Computed properties of Ta4WRu3 (P4/mmm)

This crystal was derived from Ti4WRu3 (P4/mmm) by replacing Ti by Ta.

The geometry is from r2SCAN (our DFT code, 500 eV cutoff) under symmetry constraints. Single-point runs followed with the hybrid HSE06 (our DFT code). Values from PBEsol (our DFT code) and the machine-learned potential MACE-MPA-0 follow a separate relaxation.

Computing times, on virtual CPUs of a shared AMD EPYC server
Method | k-points | One run
r2SCAN (our DFT code) | 13×13×3 | 40 s on 1 CPU
r2SCAN (GPAW) | 13×13×3 | not given
PBEsol (our DFT code) | 13×13×3 | 26 s on 1 CPU
r2SCAN+rVV10 (VASP) | 13×13×3 | not given
mBEEF (VASP) | 13×13×3 | not given
HSE06 (our DFT code) | 11×11×3 | 34 s on 8 CPUs
MACE-MPA-0 | n/a | under 1 s on 1 CPU
One run is the wall time to compute the 8-atom cell from scratch, at fixed geometry with those k-points, plus any analysis of its bands, orbitals and charges, which differs between methods.

HSE06 tends to make a metal's bands too wide and its moments too large, so a GGA is often nearer to measurement. The density of states is a broadened average over interpolated bands, and can be 20% or more from the value at the Fermi level itself.

{"space_group": "P4/mmm (No. 123)", "abc_angstrom": [3.191, 3.191, 12.567], "angles": [90, 90, 90], "sites": [["Ta", "2g", 0, 0, 0.1248], ["Ta", "2g", 0, 0, 0.3769], ["Ru", "1d", 0.5, 0.5, 0.5], ["Ru", "2h", 0.5, 0.5, 0.256], ["W", "1c", 0.5, 0.5, 0]]}

Property | r2SCAN | HSE06 | PBEsol | MACE-MPA-0
Formation energy (eV/atom) | −0.328 | n/a | −0.272 | −0.295
Volume per atom (Å³) | 15.99 | n/a | 15.75 | 16.29
Bulk modulus (GPa) | n/a | n/a | 269 | 239
Density of states at E_F (states/eV per atom) | 0.87 | 0.63 | 0.91 | n/a
Shear modulus (GPa) | n/a | n/a | 70 | 62
Highest phonon at Γ (cm⁻¹) | n/a | n/a | 203 | 188

It has no band gap in r2SCAN, and the states at the Fermi level are mainly Ta d and Ru d. It has none in HSE06 either.

At 0 K, PBEsol finds an imaginary vibration in a supercell of 256 atoms, which may only come from too few k-points.